Relaxed structures: HfPtS2Se2

In HfPtS2Se2, every Hf atom was replaced by Zr or Sn. Each began in the structure of HfPtS2Se2, and the atoms and the lattice relaxed within its symmetry.

SnPtS2Se2 (C2/m), relaxed in PBE+D3(BJ) (VASP):
{"group": "C2/m", "cell": {"a": 12.241, "b": 3.732, "c": 6.417, "beta": 119.6}, "sites": [["Pt", "2d", 0, 0.5, 0.5], ["S", "4i", 0.1244, 0.5, 0.9263], ["Se", "4i", 0.1357, 0, 0.4828], ["Sn", "2a", 0, 0, 0]]}
